Relaxed structures: RbAuI3

Films of RbAuI3 were cut with (010) or (100) faces. Each has the bulk's composition, and bare surfaces. The in-plane lattice was held at the bulk's, and all atoms relaxed.

RbAuI3 (C2/m), relaxed in optB88-vdW (CP2K):
{"group": "C2/m", "cell": {"a": 13.381, "b": 8.007, "c": 8.77, "beta": 118.37}, "sites": [["Au", "2a", 0, 0, 0], ["Au", "2d", 0, 0.5, 0.5], ["I", "4i", 0.2263, 0.5, 0.6408], ["I", "8j", 0.0427, 0.2401, 0.8149], ["Rb", "4i", 0.2219, 0.5, 0.2194]]}

The (010) surface of RbAuI3 (C2/m), 11.8 Å film, relaxed in r2SCAN (VASP):
30
Lattice="12.1861 -0.2204 0 -1.6515 8.6861 0 0 0 24.6557" pbc="T T F"
I 5.091 2.326 6.478
I 5.444 6.14 6.478
Au 5.267 4.233 8.322
I 8.858 3.521 8.366
I 1.677 4.945 8.366
Au -0.826 4.343 8.49
Rb 9.193 -0.134 8.635
Rb 1.342 8.599 8.635
I 5.223 2.366 10.237
I 5.311 6.099 10.237
I 0.108 1.889 10.42
I 10.426 6.577 10.42
Au 6.093 -0.11 12.328
Au 0 0 12.328
I 8.609 0.524 12.328
Rb 2.499 4.245 12.328
Rb 8.035 4.221 12.328
I 1.925 7.942 12.328
I 0.108 1.889 14.235
I 10.426 6.577 14.235
I 5.223 2.366 14.418
I 5.311 6.099 14.418
Rb 9.193 -0.134 16.021
Rb 1.342 8.599 16.021
Au -0.826 4.343 16.166
I 8.858 3.521 16.29
Au 5.267 4.233 16.334
I 1.677 4.945 16.29
I 5.091 2.326 18.178
I 5.444 6.14 18.178

The (010) surface of RbAuI3 (C2/m), 11.8 Å film, relaxed in PBEsol (VASP):
30
Lattice="11.9129 -0.0001 0 -1.4643 8.3076 0 0 0 24.6557" pbc="T T F"
I 5.198 2.229 6.57
I 5.25 6.078 6.57
I 8.67 3.639 8.307
I 1.778 4.668 8.307
Au 5.224 4.154 8.385
Au -0.732 4.154 8.506
Rb 8.901 0.027 8.644
Rb 1.548 8.281 8.644
I 5.268 2.306 10.306
I 5.181 6.002 10.306
I 0.062 1.876 10.417
I 10.387 6.432 10.417
Au 0 0 12.328
Au 5.956 0 12.328
I 8.496 0.565 12.328
Rb 2.465 4.064 12.328
Rb 7.983 4.243 12.328
I 1.953 7.742 12.328
I 0.062 1.876 14.239
I 10.387 6.432 14.239
I 5.268 2.306 14.349
I 5.181 6.002 14.349
Rb 8.901 0.027 16.012
Rb 1.548 8.281 16.012
Au -0.732 4.154 16.15
I 8.67 3.639 16.349
Au 5.224 4.154 16.271
I 1.778 4.668 16.349
I 5.198 2.229 18.086
I 5.25 6.078 18.086

The (010) surface of RbAuI3 (C2/m), 11.8 Å film, relaxed in optB88-vdW (CP2K):
30
Lattice="12.017 -0.1937 0 -1.6108 8.6171 0 0 0 24.6557" pbc="T T F"
I 5.007 2.237 6.425
I 5.399 6.187 6.425
I 8.652 3.462 8.298
Au 5.203 4.212 8.296
I 1.754 4.962 8.298
Au -0.805 4.309 8.397
Rb 9.104 -0.139 8.619
Rb 1.302 8.562 8.619
I 5.142 2.313 10.276
I 5.265 6.111 10.276
I 0.137 1.937 10.375
I 10.27 6.486 10.375
Au 6.009 -0.097 12.328
Au 0 0 12.328
I 8.586 0.597 12.328
Rb 2.472 4.205 12.328
Rb 7.934 4.218 12.328
I 1.821 7.827 12.328
I 0.137 1.937 14.281
I 10.27 6.486 14.281
I 5.142 2.313 14.38
I 5.265 6.111 14.38
Rb 9.104 -0.139 16.037
Rb 1.302 8.562 16.037
Au -0.805 4.309 16.258
I 8.652 3.462 16.358
Au 5.203 4.212 16.36
I 1.754 4.962 16.358
I 5.007 2.237 18.231
I 5.399 6.187 18.231

The (100) surface of RbAuI3 (C2/m), 11.7 Å film, relaxed in optB88-vdW (CP2K):
20
Lattice="8.7662 0 0 0 8.0082 0 0 0 24.1367" pbc="T T F"
I 7.374 0 6.302
Rb 3.776 0 7.001
I 1.308 2.104 8.742
I 1.308 5.904 8.742
Au 7.635 0 8.96
Au 3.226 4.004 9.191
I 5.138 2.097 9.669
I 5.138 5.911 9.669
I 7.848 0 11.635
Rb 2.737 0 11.848
Rb 7.189 4.004 12.288
I 2.078 4.004 12.502
I 4.788 1.907 14.467
I 4.788 6.101 14.467
Au 6.7 0 14.945
Au 2.291 4.004 15.177
I 8.618 1.9 15.395
I 8.618 6.108 15.395
Rb 6.15 4.004 17.136
I 2.552 4.004 17.835
